Relaxed structures: Pt2Ge

In Pt2Ge, a fraction x of the Pt atoms was replaced by Pd. Every composition used one cell of 9 atoms with 6 of these sites, and the atoms and the lattice relaxed.

Pt2Ge (P-62m), relaxed in LDA (VASP):
{"group": "P-62m", "cell": {"a": 6.717, "c": 3.456}, "sites": [["Ge", "1a", 0, 0, 0], ["Ge", "2d", "1/3", "2/3", 0.5], ["Pt", "3f", 0, 0.3777, 0], ["Pt", "3g", 0, 0.716, 0.5]]}

Pt2Ge (P-62m), relaxed in BEEF-vdW (VASP):
{"group": "P-62m", "cell": {"a": 6.829, "c": 3.579}, "sites": [["Ge", "1a", 0, 0, 0], ["Ge", "2d", "1/3", "2/3", 0.5], ["Pt", "3f", 0, 0.3823, 0], ["Pt", "3g", 0, 0.7208, 0.5]]}

Pt2Ge (P-62m), relaxed in HISS (our DFT code):
{"group": "P-62m", "cell": {"a": 6.642, "c": 3.557}, "sites": [["Ge", "1a", 0, 0, 0], ["Ge", "2d", "1/3", "2/3", 0.5], ["Pt", "3f", 0, 0.3854, 0], ["Pt", "3g", 0, 0.7244, 0.5]]}

PdPt5Ge3 (Amm2), relaxed in LDA (VASP):
{"group": "Amm2", "cell": {"a": 3.508, "b": 11.511, "c": 6.653}, "sites": [["Ge", "2a", 0, 0, 0.0015], ["Ge", "4e", 0.5, 0.1681, 0.5006], ["Pd", "2a", 0, 0, 0.3861], ["Pt", "2b", 0.5, 0, 0.7215], ["Pt", "4d", 0, 0.1913, 0.805], ["Pt", "4e", 0.5, 0.137, 0.1399]]}

PdPt5Ge3 (Amm2), relaxed in HISS (our DFT code):
{"group": "Amm2", "cell": {"a": 3.604, "b": 11.461, "c": 6.569}, "sites": [["Ge", "2a", 0, 0, 0.0019], ["Ge", "4e", 0.5, 0.1685, 0.5021], ["Pd", "2a", 0, 0, 0.3934], ["Pt", "2b", 0.5, 0, 0.73], ["Pt", "4d", 0, 0.1933, 0.7981], ["Pt", "4e", 0.5, 0.1341, 0.1371]]}

Pd4Pt2Ge3 (Amm2), relaxed in LDA (VASP):
{"group": "Amm2", "cell": {"a": 3.529, "b": 11.41, "c": 6.56}, "sites": [["Ge", "2a", 0, 0, 0.998], ["Ge", "4e", 0.5, 0.1656, 0.4987], ["Pd", "2a", 0, 0, 0.603], ["Pd", "2b", 0.5, 0, 0.2653], ["Pd", "4d", 0, 0.1937, 0.2021], ["Pt", "4e", 0.5, 0.135, 0.866]]}

Pd4Pt2Ge3 (Amm2), relaxed in BEEF-vdW (VASP):
{"group": "Amm2", "cell": {"a": 3.639, "b": 11.677, "c": 6.733}, "sites": [["Ge", "2a", 0, 0, 0.9964], ["Ge", "4e", 0.5, 0.1663, 0.4998], ["Pd", "2a", 0, 0, 0.6007], ["Pd", "2b", 0.5, 0, 0.2638], ["Pd", "4d", 0, 0.1945, 0.2032], ["Pt", "4e", 0.5, 0.1341, 0.8666]]}

Pd4Pt2Ge3 (Amm2), relaxed in HISS (our DFT code):
{"group": "Amm2", "cell": {"a": 3.586, "b": 11.4, "c": 6.579}, "sites": [["Ge", "2a", 0, 0, 0.9968], ["Ge", "4e", 0.5, 0.1662, 0.4994], ["Pd", "2a", 0, 0, 0.5999], ["Pd", "2b", 0.5, 0, 0.2629], ["Pd", "4d", 0, 0.195, 0.2038], ["Pt", "4e", 0.5, 0.1334, 0.867]]}

Pd5PtGe3 (Amm2), relaxed in LDA (VASP):
{"group": "Amm2", "cell": {"a": 3.446, "b": 11.449, "c": 6.631}, "sites": [["Ge", "2a", 0, 0, 0.9983], ["Ge", "4e", 0.5, 0.1674, 0.4991], ["Pd", "2a", 0, 0, 0.3877], ["Pd", "4d", 0, 0.1984, 0.8091], ["Pd", "4e", 0.5, 0.1342, 0.1349], ["Pt", "2b", 0.5, 0, 0.7279]]}

Pd5PtGe3 (Amm2), relaxed in HSE06 (our DFT code):
{"group": "Amm2", "cell": {"a": 3.524, "b": 11.509, "c": 6.658}, "sites": [["Ge", "2a", 0, 0, 0.0029], ["Ge", "4e", 0.5, 0.1669, 0.5007], ["Pd", "2a", 0, 0, 0.6096], ["Pd", "4d", 0, 0.2001, 0.1915], ["Pd", "4e", 0.5, 0.1328, 0.8669], ["Pt", "2b", 0.5, 0, 0.2692]]}

Pd5PtGe3 (Amm2), relaxed in HISS (our DFT code):
{"group": "Amm2", "cell": {"a": 3.52, "b": 11.458, "c": 6.63}, "sites": [["Ge", "2a", 0, 0, 0.0034], ["Ge", "4e", 0.5, 0.1667, 0.5006], ["Pd", "2a", 0, 0, 0.6089], ["Pd", "4d", 0, 0.2009, 0.1915], ["Pd", "4e", 0.5, 0.1324, 0.8675], ["Pt", "2b", 0.5, 0, 0.2685]]}

Pd2Ge (P-62m), relaxed in LDA (VASP):
{"group": "P-62m", "cell": {"a": 6.662, "c": 3.37}, "sites": [["Ge", "1a", 0, 0, 0], ["Ge", "2d", "1/3", "2/3", 0.5], ["Pd", "3f", 0, 0.3897, 0], ["Pd", "3g", 0, 0.7286, 0.5]]}

Pd2Ge (P-62m), relaxed in BEEF-vdW (VASP):
{"group": "P-62m", "cell": {"a": 6.858, "c": 3.472}, "sites": [["Ge", "1a", 0, 0, 0], ["Ge", "2d", "1/3", "2/3", 0.5], ["Pd", "3f", 0, 0.3913, 0], ["Pd", "3g", 0, 0.7305, 0.5]]}

Pd2Ge (P-62m), relaxed in HISS (our DFT code):
{"group": "P-62m", "cell": {"a": 6.679, "c": 3.438}, "sites": [["Ge", "1a", 0, 0, 0], ["Ge", "2d", "1/3", "2/3", 0.5], ["Pd", "3f", 0, 0.3935, 0], ["Pd", "3g", 0, 0.7328, 0.5]]}
